Relaxed structures: Ba2CuO3

Films of Ba2CuO3 with (001) faces were cut to different thicknesses. Each has the bulk's composition, and bare surfaces. Indices refer to the conventional cell of the ordered crystal (Immm). The in-plane lattice was held at the bulk's, and all atoms relaxed.

The (001) surface of Ba2CuO3 (Immm), 19.5 Å film, relaxed in PBEsol (Quantum ESPRESSO):
18
Lattice="4.0965 0 0 0 3.7839 0 0 0 29.8205" pbc="T T F"
Ba 2.048 0 6.525
O 0 1.892 6.541
Cu 0 1.892 8.431
O 2.048 1.892 8.401
Ba 2.048 0 10.317
O 0 1.892 10.344
O 2.048 0 12.996
Ba 0 1.892 13.026
O 0 0 14.91
Cu 2.048 0 14.91
O 2.048 0 16.824
Ba 0 1.892 16.794
Ba 2.048 0 19.503
O 0 1.892 19.477
Cu 0 1.892 21.39
O 2.048 1.892 21.42
Ba 2.048 0 23.295
O 0 1.892 23.28
